Relaxed structures: In3GaN2As2

One point defect at a time was put into In3GaN2As2: As vacancy; N-on-As antisite; In vacancy (site 1 of 2). The perfect cell has 32 atoms. Its lattice was held, and the atoms relaxed.

In3GaN2As2 (Amm2), relaxed in PBEsol:
{"group": "Amm2", "cell": {"a": 3.705, "b": 7.771, "c": 11.042}, "sites": [["As", "4e", 0.5, 0.2367, 0.7409], ["Ga", "2b", 0.5, 0, 0.5985], ["In", "2b", 0.5, 0, 0.1043], ["In", "4d", 0, 0.2497, 0.404], ["N", "2a", 0, 0, 0.5089], ["N", "2a", 0, 0, 0.9985]]}

A neutral As vacancy in In3GaN2As2 (Amm2), 32-atom cell, relaxed in r2SCAN:
31
Lattice="0 -7.7797 0 7.5624 -3.8899 5.4564 -7.5624 3.8899 5.4564" pbc="T T T"
As 1.891 -5.74 2.426
As -1.861 -5.737 2.552
As -1.629 -2.052 2.758
In -3.717 -5.865 4.364
In 0.066 -5.832 4.351
In 3.715 -5.832 4.351
In -3.641 -1.953 4.446
In 0.434 -1.92 4.413
In 3.347 -1.92 4.413
N 7.392 -7.755 5.517
N -3.738 -3.952 5.456
N 7.52 -3.952 5.456
N 0.047 -3.94 5.451
N 3.734 -3.94 5.451
N -3.611 0.024 5.517
N 0.049 -7.68 5.603
N 3.732 -7.68 5.603
Ga 5.617 -7.708 6.524
In -5.672 -4.244 6.512
Ga -1.835 0.072 6.524
Ga -5.672 0.38 6.473
Ga 1.891 -7.685 6.615
In -1.837 -3.969 6.577
In 1.891 -3.974 6.649
In 5.618 -3.969 6.577
As -1.92 -1.848 8.009
As 1.891 -1.851 8.08
As -2.152 -5.942 8.215
As 1.891 -5.927 8.284
In -0.065 -1.976 9.82
In -0.141 -5.842 9.902

A neutral As vacancy in In3GaN2As2 (Amm2), 32-atom cell, relaxed in PBEsol:
31
Lattice="0 -7.771 0 7.4095 -3.8855 5.521 -7.4095 3.8855 5.521" pbc="T T T"
As 1.852 -5.753 2.443
As -1.809 -5.726 2.572
As -1.593 -2.052 2.79
In -3.646 -5.842 4.415
In 0.073 -5.815 4.418
In 3.631 -5.815 4.418
In -3.578 -1.962 4.507
In 0.421 -1.913 4.471
In 3.284 -1.913 4.471
N -3.671 -3.946 5.523
N 0.042 -3.927 5.511
N 3.663 -3.927 5.511
N 7.376 -3.946 5.523
N 7.298 -7.742 5.581
N -3.593 0.029 5.581
N 0.031 -7.665 5.662
N 3.674 -7.665 5.662
Ga -5.557 0.361 6.523
Ga 5.52 -7.69 6.6
In -5.557 -4.303 6.645
Ga -1.815 0.081 6.6
Ga 1.852 -7.673 6.671
In -1.805 -3.968 6.672
In 1.852 -3.968 6.737
In 5.509 -3.968 6.672
As -1.896 -1.841 8.092
As 1.852 -1.839 8.149
As -2.112 -5.938 8.311
As 1.852 -5.93 8.358
In -0.059 -1.956 9.936
In -0.127 -5.848 10.028

A neutral N-on-As antisite in In3GaN2As2 (Amm2), 32-atom cell, relaxed in r2SCAN:
32
Lattice="0 -7.7797 0 7.5624 -3.8899 5.4564 -7.5624 3.8899 5.4564" pbc="T T T"
N 0.028 -0.045 0.084
N -0.002 -3.817 0.215
Ga 1.891 -3.635 1.372
As 1.891 -5.763 2.583
As -1.91 -5.746 2.628
N 1.891 -2.058 2.606
As -1.944 -1.998 2.671
In 0.197 -1.982 4.103
In 3.584 -1.982 4.103
In 0.028 -5.864 4.354
In 3.753 -5.864 4.354
In -3.782 1.938 4.412
In -3.829 -1.923 4.523
N 0.064 -3.864 5.331
N 3.717 -3.864 5.331
N 3.703 -7.821 5.478
N -3.809 -3.935 5.54
N 0.079 -0.041 5.478
N -3.779 0.073 5.672
Ga 1.891 -7.793 6.531
In -1.811 -3.874 6.516
In 5.593 -3.874 6.516
Ga 5.612 -7.761 6.561
In 1.891 -3.897 6.569
Ga -1.831 0.019 6.561
In -5.672 -4.137 6.761
As -1.837 -5.888 8.127
As 1.891 -5.932 8.132
As -1.872 -1.856 8.084
As 1.891 -1.859 8.103
In 0.001 -1.952 9.869
In 0.048 -5.813 9.98

A neutral N-on-As antisite in In3GaN2As2 (Amm2), 32-atom cell, relaxed in PBEsol:
32
Lattice="0 -7.771 0 7.4095 -3.8855 5.521 -7.4095 3.8855 5.521" pbc="T T T"
N 0.034 -0.044 0.09
N 0.008 -3.811 0.219
As 1.852 -5.752 2.6
As -1.881 -5.722 2.642
N 1.852 -2.064 2.634
As -1.925 -2.008 2.698
In 0.192 -1.992 4.151
In 3.513 -1.992 4.151
In 0.025 -5.852 4.426
In 3.68 -5.852 4.426
In -3.71 1.94 4.495
In -3.758 -1.924 4.591
N 0.059 -3.862 5.395
N 3.646 -3.862 5.395
N 3.641 -7.811 5.532
N 0.064 -0.04 5.532
N -3.738 -3.93 5.611
N -3.713 0.075 5.74
Ga 1.852 -7.779 6.577
Ga 5.482 -7.742 6.606
In -1.774 -3.874 6.619
In 5.478 -3.874 6.619
Ga -1.778 0.029 6.606
In 1.852 -3.901 6.66
In -5.557 -4.146 6.869
Ga -5.557 0.268 6.886
As -1.779 -5.893 8.219
As 1.852 -5.941 8.214
As -1.824 -1.836 8.163
As 1.852 -1.846 8.177
In 0.005 -1.945 10.016
In 0.054 -5.809 10.112

A neutral In vacancy (site 1 of 2) in In3GaN2As2 (Amm2), 32-atom cell, relaxed in r2SCAN (doubtful: the result may have an error that comes from the set-up or the analysis):
{"group": "Imm2", "cell": {"a": 7.78, "b": 15.125, "c": 10.913}, "sites": [["As", "4c", 0.2031, 0.5, 0.7881], ["As", "4c", 0.2386, 0.5, 0.2523], ["As", "8e", 0.2409, 0.2568, 0.2567], ["Ga", "2a", 0, 0, 0.3808], ["Ga", "2b", 0, 0.5, 0.399], ["Ga", "4d", 0, 0.2554, 0.3984], ["In", "2a", 0, 0, 0.8967], ["In", "4d", 0, 0.2378, 0.9016], ["In", "8e", 0.2447, 0.3766, 0.0778], ["In", "8e", 0.2472, 0.3823, 0.6097], ["N", "4d", 0, 0.1168, 0.0127], ["N", "4d", 0, 0.1294, 0.4815], ["N", "4d", 0, 0.3587, 0.9976], ["N", "4d", 0, 0.3786, 0.4934]]}

A neutral In vacancy (site 1 of 2) in In3GaN2As2 (Amm2), 32-atom cell, relaxed in PBEsol (doubtful: the result may have an error that comes from the set-up or the analysis):
{"group": "Imm2", "cell": {"a": 7.771, "b": 14.819, "c": 11.042}, "sites": [["As", "4c", 0.1945, 0.5, 0.7906], ["As", "4c", 0.2376, 0.5, 0.256], ["As", "8e", 0.2394, 0.2635, 0.2574], ["Ga", "2a", 0, 0, 0.378], ["Ga", "2b", 0, 0.5, 0.4048], ["Ga", "4d", 0, 0.258, 0.4003], ["In", "2a", 0, 0, 0.9001], ["In", "4d", 0, 0.2384, 0.9], ["In", "8e", 0.2434, 0.3788, 0.0718], ["In", "8e", 0.2482, 0.3811, 0.6131], ["N", "4d", 0, 0.1183, 0.0157], ["N", "4d", 0, 0.1286, 0.4789], ["N", "4d", 0, 0.3658, 0.9872], ["N", "4d", 0, 0.3783, 0.4972]]}
